Computed properties of Ca8Zn6AlCd (Cmmm)

Ca8Zn6AlCd was derived from Ca4Zn3In (I4/mmm) by replacing 50% of the In by Cd in an ordered pattern, then replacing In by Al.

The geometry is from r2SCAN (VASP, 450 eV cutoff) under symmetry constraints. Values from PBEsol (GPAW) and the machine-learned potential PET-OMat-S follow a separate relaxation.

Computing times, on virtual CPUs of a shared Intel Xeon server
Method | k-points | One run
r2SCAN (VASP) | 4×5×5 | not given
PBEsol (GPAW) | 4×5×5 | 32 min on 8 CPUs
PET-OMat-S | n/a | under 1 s on 1 CPU
One run is the wall time to compute the 16-atom cell from scratch, at fixed geometry with those k-points, plus any analysis of its bands, orbitals and charges, which differs between methods.

The density of states is a broadened average over interpolated bands, and can be 20% or more from the value at the Fermi level itself.

Method | Formation energy (eV/atom) | Volume per atom (Å³) | Bulk modulus (GPa) | Density of states within 0.4 eV of E_F (states/eV per atom)
r2SCAN | −0.240 | 25.07 | n/a | 0.61
PBEsol | −0.212 | 24.24 | n/a | 0.65
PET-OMat-S | −0.252 | 25.59 | 31 | n/a

It has no band gap in r2SCAN, and the states at the Fermi level are mainly Ca d and Zn p.

At 0 K, PET-OMat-S finds no imaginary vibration at the zone centre.

The crystal is orthorhombic (Cmmm). Its primitive cell in extended XYZ format, in Å:
16
Lattice="-5.182 5.182 0 -5.2342 -5.2342 0 2.6171 2.6171 7.3931" pbc="T T T"
Ca -5.18 2.577 1.885
Ca -5.236 -2.629 1.885
Ca -2.563 5.194 5.508
Ca -2.619 -0.012 5.508
Ca -7.811 -0.054 1.885
Ca -2.605 0.002 1.885
Ca -5.194 2.563 5.508
Ca 0.012 2.619 5.508
Zn 0 0 0
Zn -5.208 -0.026 0
Zn 0 0 3.712
Zn -5.208 -0.026 3.715
Zn -2.591 2.591 3.678
Zn -2.617 -2.617 3.682
Cd -2.617 -2.617 0
Al -2.591 2.591 0